Relaxed structures: CdHgAsI

Biaxial strain was applied to CdHgAsI in the (11-20) plane. Positive strain is tensile. Indices refer to the conventional cell of the ordered crystal (R3m). The atoms and the rest of the lattice relaxed, so that the only stress is the imposed one.

CdHgAsI (R3m), +0.75% biaxial strain in the (11-20) plane, relaxed in PBE (Quantum ESPRESSO):
{"group": "Cm", "cell": {"a": 8.015, "b": 4.559, "c": 8.249, "beta": 108.9}, "sites": [["As", "2a", 0.3707, 0, 0.1029], ["Cd", "2a", 0.0294, 0, 0.0713], ["Hg", "2a", 0.4663, 0, 0.4296], ["I", "2a", 0.3837, 0.5, 0.6462]]}

CdHgAsI (R3m), +1.5% biaxial strain in the (11-20) plane, relaxed in PBE (Quantum ESPRESSO):
{"group": "Cm", "cell": {"a": 8.075, "b": 4.535, "c": 8.31, "beta": 108.9}, "sites": [["As", "2a", 0.128, 0.5, 0.8959], ["Cd", "2a", 0.4678, 0.5, 0.9278], ["Hg", "2a", 0.0397, 0.5, 0.5718], ["I", "2a", 0.1144, 0, 0.3545]]}

CdHgAsI (R3m), +2.25% biaxial strain in the (11-20) plane, relaxed in PBE (Quantum ESPRESSO) (doubtful):
{"group": "Cm", "cell": {"a": 8.134, "b": 4.513, "c": 8.372, "beta": 108.9}, "sites": [["As", "2a", 0.3725, 0, 0.105], ["Cd", "2a", 0.0342, 0, 0.0734], ["Hg", "2a", 0.4541, 0, 0.4265], ["I", "2a", 0.3891, 0.5, 0.645]]}

CdHgAsI (R3m), +2.25% biaxial strain in the (11-20) plane, other dimensions held, relaxed in PBE (Quantum ESPRESSO):
{"group": "Cm", "cell": {"a": 8.134, "b": 4.593, "c": 8.372, "beta": 108.9}, "sites": [["As", "2a", 0.3721, 0, 0.1051], ["Cd", "2a", 0.0319, 0, 0.0747], ["Hg", "2a", 0.456, 0, 0.4272], ["I", "2a", 0.3899, 0.5, 0.643]]}
